Tetragonal Fe2MnB2 from first principles

This crystal was derived from Fe2NiB2 (P4/mbm) by replacing Ni by Mn.

How was it computed?
The geometry is from PBEsol (VASP, 520 eV cutoff) under symmetry constraints. Single-point runs followed with the hybrid HSE06 (our DFT code). Values from the machine-learned potential SevenNet-0 follow a separate relaxation.

Computing times, on virtual CPUs of a shared AMD EPYC server
Method | k-points | One run
PBEsol (VASP) | 6×6×11 | not given
r2SCAN (our DFT code) | 6×6×11 | 54 s on 1 CPU
HSE06 (our DFT code) | 6×6×10 | 52 s on 8 CPUs
HISS (our DFT code) | 6×6×10 | 54 s on 8 CPUs
SevenNet-0 | n/a | under 1 s on 1 CPU
PBEsol+DMFT (w2dynamics) | 18×8×8 | not given
One run is the wall time to compute the 10-atom cell from scratch, at fixed geometry with those k-points, plus any analysis of its bands, orbitals and charges, which differs between methods. DMFT's k-points and times are for primitive cells, which can have fewer atoms, and one run covers its bands and all the iterations of its loop.

The formation energy's elemental references include antiferromagnetic fcc Mn. The anisotropy is the energy with the spins across an axis, as a mean over such directions, less that with them along it. Here that axis is the crystal's main axis of symmetry. It is the spin-orbit part alone, with no dipolar or shape energy, for a perfectly ordered crystal at 0 K, from the magnetic force theorem on a finer k-mesh than the one listed (in the first method, 12×12×23). In tests on 17 metals, PBEsol gave the measured sign for 16, but came within a factor of two for only 10. HSE06 tends to make a metal's bands too wide and its moments too large, so a GGA is often nearer to measurement. Bulk Fe2MnB2 was computed with parallel spins. At its relaxed geometry under PBEsol, one antiparallel start ends about 35 meV per magnetic atom higher, and no other order was tried.

What does the calculation predict?
Method | Formation energy (eV/atom) | Spin moment per atom (μB) | Volume per atom (Å³) | Magnetocrystalline anisotropy (positive for an easy axis), in meV/atom
PBEsol | −0.341 | 0.93 | 8.40 | −0.026
HSE06 | n/a | 1.51 | n/a | n/a
SevenNet-0 | −0.345 | n/a | 8.58 | n/a

It has no band gap in PBEsol, and the states at the Fermi level are mainly Fe d and Mn d. It has none in HSE06 or HISS either. Dynamical mean-field theory (PBEsol+DMFT in w2dynamics; U = 6.6 eV and J = 0.82 eV on Fe d; U = 6 eV and J = 0.76 eV on Mn d) describes the paramagnet at 600 K. Such results depend on U and J. The paramagnet is a metal whose quasiparticles are damped, so its mass enhancement is rough. It has a mass enhancement of 2.9 and unscreened d moments of up to 1.5 μB.

What is known of its stability?
At 0 K, PBEsol in our DFT code finds no imaginary vibration at the zone centre, though SevenNet-0 finds a vibration that is very soft or unstable.

Where are the atoms?
Tetragonal, P4/mbm (No. 127), with a = 5.520 Å, c = 2.756 Å
B 4h (0.120, 0.380, 1/2)
Fe 4g (0.329, 0.171, 0)
Mn 2b (0, 0, 1/2)